Computed properties of CrHfCN (Cm)

This crystal was built from CrTiCN (R3m; itself made from TiN by substitution) by replacing Ti by Hf.

Method
Structure relaxed by PBEsol in the program VASP. Relaxed separately: the machine-learned potential MACE-MPA-0 and r2SCAN (VASP).

Computing times, on virtual CPUs of a shared server
Method | k-points | One run
PBEsol (VASP) | 12×8×8 | 4 min on 8 CPUs
r2SCAN (VASP) | 12×8×8 | 5.2 min on 16 CPUs
MACE-MPA-0 | n/a | under 1 s on 1 CPU
One run is the wall time to compute the 8-atom cell from scratch, at fixed geometry with those k-points, plus any analysis of its bands, orbitals and charges, which differs between methods.

The relaxed crystal lies within 0.1 Å of the higher symmetry R3m. In a test of crystals so near a higher symmetry, about one in twenty had stopped over 1 meV per atom short of its minimum. The formation energy's elemental references include diamond-cubic C. Bulk CrHfCN was computed with one antiparallel order, which can lower its symmetry. At its relaxed geometry under PBEsol, the parallel order ends about 85 meV per magnetic atom higher, and no other order was tried.

Structure
data_CrHfCN
_symmetry_space_group_name_H-M 'Cm'
_symmetry_Int_Tables_number 8
_cell_length_a 5.333
_cell_length_b 3.131
_cell_length_c 5.197
_cell_angle_alpha 90
_cell_angle_beta 110.4
_cell_angle_gamma 90
loop_
_atom_site_label
_atom_site_fract_x
_atom_site_fract_y
_atom_site_fract_z
C1 0.7584 0 0.2733
N1 0.2461 0 0.737
Hf1 0.9996 0 0.9996
Cr1 0.4958 0 0.4901

Hf has 3 C at 2.23 to 2.24 and 3 N at 2.20 Å; Cr has 3 C at 2.08 and 3 N at 2.15 to 2.16 Å.

Properties
Method | Formation energy (eV/atom) | Volume per atom (Å³) | Bulk modulus (GPa)
PBEsol | −0.857 | 10.17 | n/a
MACE-MPA-0 | −0.759 | 10.00 | 235
r2SCAN | n/a | 10.62 | n/a

It has no band gap in PBEsol.

Stability
At 0 K, MACE-MPA-0 finds no imaginary vibration in a supercell of 64 atoms.